Relaxed structures: Ti4CN3

A uniaxial stress strained Ti4CN3 along [110]. Positive strain is tensile. The atoms and the rest of the lattice relaxed, so that the only stress is the imposed one.

Ti4CN3 (Pm-3m), -1% uniaxial strain along [110], relaxed in PBEsol (Quantum ESPRESSO):
{"group": "Cmmm", "cell": {"a": 5.915, "b": 5.991, "c": 4.233}, "sites": [["C", "2c", 0, 0.5, 0.5], ["N", "2d", 0, 0, 0.5], ["N", "4e", 0.25, 0.25, 0], ["Ti", "2a", 0, 0, 0], ["Ti", "2b", 0, 0.5, 0], ["Ti", "4f", 0.25, 0.25, 0.5]]}

Ti4CN3 (Pm-3m), -0.5% uniaxial strain along [110], relaxed in PBEsol (Quantum ESPRESSO):
{"group": "Cmmm", "cell": {"a": 5.945, "b": 5.983, "c": 4.229}, "sites": [["C", "2c", 0, 0.5, 0.5], ["N", "2d", 0, 0, 0.5], ["N", "4e", 0.25, 0.25, 0], ["Ti", "2a", 0, 0, 0], ["Ti", "2b", 0, 0.5, 0], ["Ti", "4f", 0.25, 0.25, 0.5]]}

Ti4CN3 (Pm-3m), +0.5% uniaxial strain along [110], relaxed in PBEsol (Quantum ESPRESSO):
{"group": "Cmmm", "cell": {"a": 5.967, "b": 6.004, "c": 4.221}, "sites": [["C", "2c", 0, 0.5, 0.5], ["N", "2d", 0, 0, 0.5], ["N", "4e", 0.25, 0.25, 0], ["Ti", "2a", 0, 0, 0], ["Ti", "2b", 0, 0.5, 0], ["Ti", "4f", 0.25, 0.25, 0.5]]}

Ti4CN3 (Pm-3m), +1% uniaxial strain along [110], relaxed in PBEsol (Quantum ESPRESSO):
{"group": "Cmmm", "cell": {"a": 5.959, "b": 6.034, "c": 4.217}, "sites": [["C", "2c", 0, 0.5, 0.5], ["N", "2d", 0, 0, 0.5], ["N", "4e", 0.25, 0.25, 0], ["Ti", "2a", 0, 0, 0], ["Ti", "2b", 0, 0.5, 0], ["Ti", "4f", 0.25, 0.25, 0.5]]}

Ti4CN3 (Pm-3m), +1% uniaxial strain along [110], other dimensions held, relaxed in PBEsol (Quantum ESPRESSO):
{"group": "Cmmm", "cell": {"a": 5.975, "b": 6.034, "c": 4.225}, "sites": [["C", "2c", 0, 0.5, 0.5], ["N", "2d", 0, 0, 0.5], ["N", "4e", 0.25, 0.25, 0], ["Ti", "2a", 0, 0, 0], ["Ti", "2b", 0, 0.5, 0], ["Ti", "4f", 0.25, 0.25, 0.5]]}
